Relaxed structures: Ag3Pd

Films of Ag3Pd with (111) faces were cut to different thicknesses. Each has the bulk's composition, and bare surfaces. The in-plane lattice was held at the bulk's, and all atoms relaxed.

The (111) surface of Ag3Pd (Pm-3m), 11.8 Å film, relaxed in PBE (VASP):
20
Lattice="5.7834 0 0 -2.8917 5.0086 0 0 0 22.4443" pbc="T T F"
Ag 0 1.675 6.488
Ag -1.441 4.171 6.488
Ag 1.441 4.171 6.488
Pd 2.892 1.67 6.591
Ag 1.438 0.83 8.865
Ag 4.345 0.83 8.865
Pd 0 3.339 8.852
Ag 2.892 3.348 8.865
Pd 0 0 11.222
Ag 2.892 0 11.222
Ag -1.446 2.504 11.222
Ag 1.446 2.504 11.222
Ag 0 1.661 13.58
Pd 2.892 1.67 13.592
Ag -1.453 4.178 13.58
Ag 1.453 4.178 13.58
Pd 0 3.339 15.853
Ag 1.451 0.838 15.956
Ag 4.333 0.838 15.956
Ag 2.892 3.333 15.956
